Relaxed structures: HfB2

A uniaxial stress strained HfB2 along [1-100]. Positive strain is tensile. The atoms and the rest of the lattice relaxed, so that the only stress is the imposed one.

HfB2 (P6/mmm), relaxed in r2SCAN-L (VASP):
{"group": "P6/mmm", "cell": {"a": 3.132, "c": 3.491}, "sites": [["B", "2d", "1/3", "2/3", 0.5], ["Hf", "1a", 0, 0, 0]]}

HfB2 (P6/mmm), +1% uniaxial strain along [1-100], relaxed in r2SCAN (VASP):
{"group": "Cmmm", "cell": {"a": 3.132, "b": 5.481, "c": 3.47}, "sites": [["B", "4j", 0, 0.3332, 0.5], ["Hf", "2a", 0, 0, 0]]}

HfB2 (P6/mmm), +1% uniaxial strain along [1-100], relaxed in PBEsol (GPAW):
{"group": "Cmmm", "cell": {"a": 3.128, "b": 5.474, "c": 3.448}, "sites": [["B", "4j", 0, 0.3332, 0.5], ["Hf", "2a", 0, 0, 0]]}

HfB2 (P6/mmm), +1% uniaxial strain along [1-100], relaxed in r2SCAN-L (VASP):
{"group": "Cmmm", "cell": {"a": 3.13, "b": 5.478, "c": 3.482}, "sites": [["B", "4j", 0, 0.3331, 0.5], ["Hf", "2a", 0, 0, 0]]}

HfB2 (P6/mmm), +2% uniaxial strain along [1-100], relaxed in r2SCAN (VASP):
{"group": "Cmmm", "cell": {"a": 3.13, "b": 5.536, "c": 3.461}, "sites": [["B", "4j", 0, 0.3329, 0.5], ["Hf", "2a", 0, 0, 0]]}

HfB2 (P6/mmm), +2% uniaxial strain along [1-100], relaxed in PBEsol (GPAW):
{"group": "Cmmm", "cell": {"a": 3.126, "b": 5.529, "c": 3.439}, "sites": [["B", "4j", 0, 0.333, 0.5], ["Hf", "2a", 0, 0, 0]]}

HfB2 (P6/mmm), +2% uniaxial strain along [1-100], relaxed in r2SCAN-L (VASP):
{"group": "Cmmm", "cell": {"a": 3.128, "b": 5.533, "c": 3.474}, "sites": [["B", "4j", 0, 0.3328, 0.5], ["Hf", "2a", 0, 0, 0]]}

HfB2 (P6/mmm), +3% uniaxial strain along [1-100], relaxed in r2SCAN (VASP):
{"group": "Cmmm", "cell": {"a": 3.128, "b": 5.59, "c": 3.452}, "sites": [["B", "4j", 0, 0.3324, 0.5], ["Hf", "2a", 0, 0, 0]]}

HfB2 (P6/mmm), +3% uniaxial strain along [1-100], relaxed in PBEsol (GPAW):
{"group": "Cmmm", "cell": {"a": 3.125, "b": 5.583, "c": 3.43}, "sites": [["B", "4j", 0, 0.3326, 0.5], ["Hf", "2a", 0, 0, 0]]}

HfB2 (P6/mmm), +3% uniaxial strain along [1-100], relaxed in r2SCAN-L (VASP):
{"group": "Cmmm", "cell": {"a": 3.126, "b": 5.587, "c": 3.464}, "sites": [["B", "4j", 0, 0.3323, 0.5], ["Hf", "2a", 0, 0, 0]]}

HfB2 (P6/mmm), +3% uniaxial strain along [1-100], other dimensions held, relaxed in r2SCAN (VASP):
{"group": "Cmmm", "cell": {"a": 3.133, "b": 5.59, "c": 3.479}, "sites": [["B", "4j", 0, 0.3325, 0.5], ["Hf", "2a", 0, 0, 0]]}

HfB2 (P6/mmm), +3% uniaxial strain along [1-100], other dimensions held, relaxed in PBEsol (GPAW):
{"group": "Cmmm", "cell": {"a": 3.129, "b": 5.583, "c": 3.457}, "sites": [["B", "4j", 0, 0.3327, 0.5], ["Hf", "2a", 0, 0, 0]]}

HfB2 (P6/mmm), +3% uniaxial strain along [1-100], other dimensions held, relaxed in r2SCAN-L (VASP):
{"group": "Cmmm", "cell": {"a": 3.132, "b": 5.587, "c": 3.491}, "sites": [["B", "4j", 0, 0.3325, 0.5], ["Hf", "2a", 0, 0, 0]]}
